Relaxed structures from a DFT study of N on O's site in LiNbO3 (R3c)

They can include metastable forms and reference structures, such as a clean host or a free molecule. Learned potentials proposed many of the starting structures, and made any amorphous part.

A periodic cell (Li16NNb16O47, charge +3), relaxed in DD-RSH-CAM:
80
Lattice="-5.1376 -8.8986 0 -10.2753 0 0 -5.1376 -2.9662 -9.2559" pbc="T T T"
Li -7.77 -7.43 -9.236
Li -10.38 -3.048 -9.229
Nb -13.071 -10.363 -8.804
Nb -17.96 -10.371 -8.559
Nb -10.251 -5.952 -8.564
Nb -15.41 -6.019 -8.541
O -14.496 -10.597 -7.665
O -9.322 -10.649 -7.686
O -14.353 -7.236 -7.658
O -9.202 -7.222 -7.695
O -11.874 -6.375 -7.66
O -14.757 -4.417 -7.654
O -9.729 -4.445 -7.651
O -11.835 -2.79 -7.693
O -17.382 -8.878 -7.636
O -6.712 -6.173 -7.598
O -6.839 -2.743 -7.455
O -11.91 -9.423 -7.296
Li -10.062 -8.888 -7.111
Li -12.689 -4.524 -7.056
Li -15.417 -8.897 -6.907
Li -7.8 -4.477 -6.859
N -11.801 -10.597 -6.499
Nb -5.018 -3.117 -6.385
Nb -7.719 -7.416 -6.216
Nb -10.323 -2.945 -6.23
Nb -12.826 -7.379 -6.134
O -13.893 -8.688 -5.364
O -8.841 -8.73 -5.369
O -11.364 -4.256 -5.378
O -16.045 -10.346 -5.335
O -16.408 -7.669 -5.309
O -13.454 -5.893 -5.303
O -8.312 -5.91 -5.334
O -6.13 -4.16 -5.33
O -8.742 -3.275 -5.323
O -13.816 -3.118 -5.259
O -11.231 -7.658 -5.227
Li -13.031 -10.419 -4.757
Li -7.737 -10.306 -4.663
Li -10.258 -5.778 -4.738
Li -5.172 -5.934 -4.574
Nb -15.411 -8.885 -3.911
Nb -12.857 -4.384 -3.919
Nb -7.687 -4.414 -3.905
Nb -10.165 -8.71 -3.781
O -11.82 -9.127 -3.057
O -6.667 -5.715 -3.052
O -7.084 -2.896 -3.051
O -9.241 -1.275 -3.061
O -4.122 -1.257 -3.053
O -6.759 -9.132 -3.002
O -14.814 -7.373 -3.026
O -11.788 -5.702 -3.002
O -9.302 -4.66 -2.984
O -4.155 -4.68 -3.028
O -12.198 -2.915 -2.971
O -9.504 -7.312 -2.869
Li -7.532 -7.38 -2.505
Li -10.166 -2.911 -2.383
Li -5.137 -2.931 -2.353
Li -12.888 -7.424 -2.337
Nb -5.14 -5.93 -1.592
Nb -10.37 -5.843 -1.639
Nb -7.688 -1.453 -1.634
Nb -2.512 -1.54 -1.624
O -13.413 -8.815 -0.779
O -11.246 -7.17 -0.714
O -6.19 -7.216 -0.736
O -13.802 -6.16 -0.701
O -10.916 -4.357 -0.68
O -5.755 -4.413 -0.733
O -3.585 -2.758 -0.726
O -8.746 -2.711 -0.73
O -11.25 -1.66 -0.652
O -6.112 -1.746 -0.687
O -8.344 -8.852 -0.641
O -8.642 -6.018 -0.579
Li -15.336 -8.841 -0.223
Li -7.68 -4.236 -0.152
